Monoclinic RbCuAg2Se2 from first principles

RbCuAg2Se2 was modelled from RbAg3Se2 (P-3m1) by replacing 33.3% of the Ag by Au in an ordered pattern, then replacing Au by Cu.

Structure relaxed by HSE06 in our DFT code. Also run on that structure: PBEsol+U (VASP; U = 5.2 eV on Cu d). Relaxed separately: r2SCAN (our DFT code) and the machine-learned potential PET-OMat-S.

Computing times, on virtual CPUs of a shared AMD EPYC server
Method | k-points | One run
HSE06 (our DFT code) | 5×5×4 | 64 s on 2 CPUs
r2SCAN (our DFT code) | 5×5×4 | 44 s on 1 CPU
PBEsol+U (VASP) | 5×5×4 | not given
r2SCAN+D3(BJ)-ATM (our DFT code) | 5×5×4 | 27 s on 1 CPU
HISS+SOC (our DFT code) | 3×3×3 | 2.8 min on 2 CPUs
G0W0@r2SCAN (VASP) | 3×3×2 | not given
evGW0@r2SCAN (VASP) | 2×2×2 | not given
PET-OMat-S | n/a | under 1 s on 1 CPU
One run is the wall time to compute the 6-atom cell from scratch, at fixed geometry with those k-points, plus any analysis of its bands, orbitals and charges, which differs between methods. Semilocal runs correct the energies, forces and stresses of HISS+SOC (our DFT code) for a coarse k-mesh, and a single run's time leaves them out.

Band gap (eV): HSE06 gives 2.69, r2SCAN gives 1.83, PBEsol+U gives 1.86
Formation energy (eV/atom): HSE06 gives −0.560, r2SCAN gives −0.512, PET-OMat-S gives −0.456
Volume per atom (Å³): HSE06 gives 31.99, r2SCAN gives 30.02, PET-OMat-S gives 31.65
Bulk modulus (GPa): PET-OMat-S gives 12
Harmonic-mean electron mass (m_e): HSE06 gives 0.413, r2SCAN gives 0.421
Harmonic-mean hole mass (m_e): HSE06 gives 0.68, r2SCAN gives 0.60

In HSE06 the gap is indirect. The self-consistent evGW0@r2SCAN in the program VASP gives a band gap of 2.80 eV. r2SCAN-L in the program VASP has no result, as it failed a test of convergence.

At 0 K, PBEsol in our DFT code finds no imaginary vibration at the zone centre.

The crystal is monoclinic (C2/m). Its primitive cell in JSON:
{"lattice_angstrom": [[5.9666, 0.0, 0.0], [-2.9833, 4.8701, -0.0964], [0.0, -0.1075, 6.6069]], "species": ["Se", "Se", "Rb", "Cu", "Ag", "Ag"], "fractional": [[0.3448, 0.6896, 0.2323], [0.6552, 0.3104, 0.7677], [0.0, 0.0, 0.0], [0.5, 0.0, 0.5], [0.0, 0.5, 0.5], [0.5, 0.5, 0.5]]}